Relaxed structures: Nb2W2S3Se5

One point defect at a time was put into Nb2W2S3Se5: Se vacancy (site 3 of 5); S-on-Se antisite (site 5 of 5); W vacancy (next to 2 S and 4 Se). The perfect cell has 24 atoms. Its lattice was held, and the atoms relaxed.

A neutral Se vacancy (site 3 of 5) in Nb2W2S3Se5 (Pm), 24-atom cell, relaxed in r2SCAN+D3(BJ):
23
Lattice="5.7797 -3.3355 -0.031 -5.7797 -3.3355 0.031 0.0718 -3.3355 -12.6822" pbc="T T T"
Se -0.972 -6.671 -11.268
Se 4.729 -6.671 -11.156
S 1.977 -8.297 -11.037
S 1.977 -5.045 -11.037
Nb 0.873 -6.671 -9.476
W -1.909 -5.146 -9.497
W 3.87 -4.861 -9.528
Nb 1.01 -3.335 -9.535
S -3.771 -5.032 -7.97
S 2.009 -4.974 -8.001
Se -0.988 -3.335 -7.896
Se -1.896 -5.006 -4.856
Se 3.884 -5 -4.887
Se 1.033 -6.671 -4.767
Se 1.037 -3.335 -4.768
Nb -0.976 -6.671 -3.118
W -3.725 -5.001 -3.107
W 2.055 -5.005 -3.138
Nb -0.977 -3.335 -3.124
S -1.882 -5.002 -1.588
S -1.882 -1.669 -1.588
Se -4.723 -3.335 -1.463
Se 1.056 -3.335 -1.501

A neutral Se vacancy (site 3 of 5) in Nb2W2S3Se5 (Pm), 24-atom cell, relaxed in rVV10:
23
Lattice="5.863 -3.3839 -0.0462 -5.863 -3.3839 0.0462 0.1055 -3.3839 -12.7938" pbc="T T T"
Se -0.99 -6.768 -11.341
Se 4.799 -6.768 -11.29
S 1.989 -8.419 -11.154
S 1.989 -5.117 -11.154
Nb 0.94 -6.768 -9.566
W -1.972 -5.186 -9.581
W 3.891 -4.965 -9.628
Nb 1.029 -3.384 -9.62
S 2.025 -5.049 -8.056
S -3.838 -5.103 -8.01
Se -1.001 -3.384 -7.946
Se 3.973 -5.072 -4.96
Se -1.89 -5.08 -4.914
Se 1.079 -6.768 -4.829
Se 1.082 -3.384 -4.831
W 2.121 -5.077 -3.169
Nb -0.955 -3.384 -3.151
Nb -0.953 -6.768 -3.142
W -3.742 -5.074 -3.123
S -1.865 -5.073 -1.589
S -1.865 -1.694 -1.589
Se 1.108 -3.384 -1.495
Se -4.752 -3.384 -1.442

A neutral S-on-Se antisite (site 5 of 5) in Nb2W2S3Se5 (Pm), 24-atom cell, relaxed in r2SCAN+D3(BJ):
24
Lattice="5.7797 -3.3355 -0.031 -5.7797 -3.3355 0.031 0.0718 -3.3355 -12.6822" pbc="T T T"
Se -0.961 -6.671 -11.165
Se 4.815 -6.671 -11.193
S 1.978 -8.339 -11.108
S 1.978 -5.003 -11.108
W 3.807 -5.001 -9.556
Nb 1.084 -6.671 -9.542
W -1.973 -5.005 -9.525
Nb 1.084 -3.335 -9.542
S -3.788 -5.003 -7.956
S 1.992 -5.003 -7.987
Se -0.943 -6.671 -7.901
Se -0.944 -3.335 -7.904
Se -1.921 -5.001 -4.81
Se 3.859 -5.005 -4.841
Se 1.012 -3.335 -4.776
Se 1.019 -6.671 -4.727
Nb -0.986 -6.671 -3.086
W -3.769 -5.035 -3.076
W 2.011 -4.972 -3.107
Nb -0.973 -3.335 -3.089
S -1.909 -5.003 -1.564
S 1.039 -3.335 -1.627
S -1.909 -1.668 -1.564
Se -4.742 -3.335 -1.433

A neutral S-on-Se antisite (site 5 of 5) in Nb2W2S3Se5 (Pm), 24-atom cell, relaxed in rVV10:
24
Lattice="5.863 -3.3839 -0.0462 -5.863 -3.3839 0.0462 0.1055 -3.3839 -12.7938" pbc="T T T"
Se -0.958 -6.768 -11.28
Se 4.901 -6.768 -11.322
S 2.018 -8.459 -11.22
S 2.018 -5.076 -11.22
W 3.878 -5.073 -9.651
Nb 1.119 -6.768 -9.629
W -1.985 -5.079 -9.604
Nb 1.119 -3.384 -9.628
S 2.04 -5.076 -8.052
S -3.823 -5.076 -8.006
Se -0.933 -3.384 -7.953
Se -0.93 -6.768 -7.95
Se -1.937 -5.074 -4.864
Se 3.926 -5.078 -4.91
Se 1.043 -6.768 -4.786
Se 1.034 -3.384 -4.842
Nb -0.986 -6.768 -3.108
W -3.81 -5.111 -3.089
W 2.053 -5.041 -3.135
Nb -0.968 -3.384 -3.112
S -1.916 -5.075 -1.563
S 1.068 -3.384 -1.628
S -1.916 -1.693 -1.563
Se -4.793 -3.384 -1.411

A neutral W vacancy (next to 2 S and 4 Se) in Nb2W2S3Se5 (Pm), 24-atom cell, relaxed in r2SCAN+D3(BJ):
23
Lattice="5.7797 -3.3355 -0.031 -5.7797 -3.3355 0.031 0.0718 -3.3355 -12.6822" pbc="T T T"
Se 4.948 -6.206 -11.374
Se -0.832 -7.136 -11.343
S -3.599 -5.003 -10.888
S 1.901 -5.003 -10.946
Nb 1.05 -6.835 -9.428
W 3.832 -5.003 -9.439
Nb 1.05 -3.172 -9.428
Se -1.119 -6.537 -8.07
Se -1.119 -3.469 -8.07
S 1.94 -5.003 -7.917
S -4.107 -5.003 -7.647
Se 3.9 -5.003 -4.933
Se 1.043 -6.646 -4.782
Se -1.891 -5.003 -4.834
Se 1.043 -3.36 -4.782
Nb -0.958 -6.723 -3.136
W -3.769 -5.003 -3.136
W 2.095 -5.003 -3.147
Nb -0.958 -3.283 -3.136
S -1.888 -5.003 -1.663
S -1.865 -1.668 -1.557
Se 1.077 -3.351 -1.505
Se -4.702 -3.32 -1.474

A neutral W vacancy (next to 2 S and 4 Se) in Nb2W2S3Se5 (Pm), 24-atom cell, relaxed in rVV10:
23
Lattice="5.863 -3.3839 -0.0462 -5.863 -3.3839 0.0462 0.1055 -3.3839 -12.7938" pbc="T T T"
Se 5.038 -6.317 -11.491
Se -0.825 -7.219 -11.444
S 1.955 -5.076 -11.064
S -3.628 -5.076 -11
Nb 1.11 -6.93 -9.525
W 3.91 -5.076 -9.53
Nb 1.11 -3.221 -9.525
Se -1.088 -6.63 -8.127
Se -1.088 -3.521 -8.127
S 2.001 -5.076 -7.987
S -4.126 -5.076 -7.71
Se 3.95 -5.076 -4.975
Se -1.917 -5.076 -4.906
Se 1.051 -6.751 -4.838
Se 1.051 -3.4 -4.838
Nb -0.971 -6.787 -3.154
W 2.103 -5.076 -3.172
Nb -0.971 -3.364 -3.154
W -3.798 -5.076 -3.148
S -1.911 -5.076 -1.642
S -1.886 -1.692 -1.577
Se 1.093 -3.388 -1.495
Se -4.77 -3.38 -1.449
